Relaxed structures: MnSb2F12

In MnSb2F12, every Mn atom was replaced by Cr or Ni. Each began in the structure of MnSb2F12, and the atoms and the lattice relaxed within its symmetry.

MnSb2F12 (P-1), spin-polarized, relaxed in r2SCAN+rVV10 (VASP):
{"group": "P-1", "cell": {"a": 4.957, "b": 5.469, "c": 8.496, "alpha": 74.39, "beta": 89.87, "gamma": 63.22}, "sites": [["F", "2i", 0.0264, 0.7666, 0.4353], ["F", "2i", 0.0375, 0.7621, 0.1277], ["F", "2i", 0.0507, 0.7544, 0.788], ["F", "2i", 0.4365, 0.2274, 0.7069], ["F", "2i", 0.4633, 0.2445, 0.0432], ["F", "2i", 0.4947, 0.2308, 0.365], ["Mn", "1h", 0.5, 0.5, 0.5], ["Sb", "2i", 0.2435, 0.9833, 0.7725]]}

MnSb2F12 (P-1), spin-polarized, relaxed in rev-vdW-DF2 (VASP):
{"group": "P-1", "cell": {"a": 5.069, "b": 5.53, "c": 8.709, "alpha": 74.34, "beta": 89.82, "gamma": 63.07}, "sites": [["F", "2i", 0.0347, 0.7591, 0.1303], ["F", "2i", 0.0354, 0.762, 0.4351], ["F", "2i", 0.0494, 0.7564, 0.7884], ["F", "2i", 0.4296, 0.2322, 0.7005], ["F", "2i", 0.4666, 0.2408, 0.0503], ["F", "2i", 0.4961, 0.7702, 0.6319], ["Mn", "1h", 0.5, 0.5, 0.5], ["Sb", "2i", 0.2392, 0.9866, 0.7691]]}

MnSb2F12 (P-1), spin-polarized, relaxed in LDA (CP2K):
{"group": "P-1", "cell": {"a": 4.892, "b": 5.386, "c": 8.453, "alpha": 74.41, "beta": 89.89, "gamma": 63.44}, "sites": [["F", "2i", 0.0344, 0.7604, 0.438], ["F", "2i", 0.0437, 0.7564, 0.1242], ["F", "2i", 0.0459, 0.7454, 0.7894], ["F", "2i", 0.4421, 0.2336, 0.7055], ["F", "2i", 0.4541, 0.2508, 0.0392], ["F", "2i", 0.4892, 0.2366, 0.3678], ["Mn", "1h", 0.5, 0.5, 0.5], ["Sb", "2i", 0.2423, 0.9804, 0.7757]]}

CrSb2F12 (P-1), spin-polarized, relaxed in rev-vdW-DF2 (VASP):
{"group": "P-1", "cell": {"a": 5.04, "b": 5.439, "c": 8.708, "alpha": 74.6, "beta": 89.9, "gamma": 62.9}, "sites": [["Cr", "1h", 0.5, 0.5, 0.5], ["F", "2i", 0.0398, 0.7536, 0.7878], ["F", "2i", 0.0441, 0.7515, 0.1273], ["F", "2i", 0.0608, 0.7477, 0.4359], ["F", "2i", 0.4249, 0.2435, 0.6875], ["F", "2i", 0.4615, 0.2434, 0.049], ["F", "2i", 0.4888, 0.7603, 0.626], ["Sb", "2i", 0.2333, 0.9862, 0.772]]}

NiSb2F12 (P-1), spin-polarized, relaxed in rev-vdW-DF2 (VASP):
{"group": "P-1", "cell": {"a": 4.963, "b": 5.381, "c": 8.637, "alpha": 74.49, "beta": 89.77, "gamma": 62.92}, "sites": [["F", "2i", 0.0404, 0.7516, 0.1328], ["F", "2i", 0.0449, 0.7519, 0.4422], ["F", "2i", 0.0455, 0.752, 0.7847], ["F", "2i", 0.4338, 0.2406, 0.6956], ["F", "2i", 0.4617, 0.2406, 0.0559], ["F", "2i", 0.4988, 0.2331, 0.3753], ["Ni", "1h", 0.5, 0.5, 0.5], ["Sb", "2i", 0.2363, 0.9901, 0.7631]]}

NiSb2F12 (P-1), spin-polarized, relaxed in LDA (CP2K):
{"group": "P-1", "cell": {"a": 4.793, "b": 5.245, "c": 8.361, "alpha": 74.41, "beta": 89.82, "gamma": 63.14}, "sites": [["F", "2i", 0.0425, 0.7495, 0.4486], ["F", "2i", 0.0429, 0.7409, 0.7844], ["F", "2i", 0.0499, 0.7492, 0.1283], ["F", "2i", 0.4481, 0.2411, 0.7008], ["F", "2i", 0.4496, 0.2506, 0.0456], ["F", "2i", 0.4813, 0.24, 0.3766], ["Ni", "1h", 0.5, 0.5, 0.5], ["Sb", "2i", 0.2394, 0.9842, 0.7676]]}
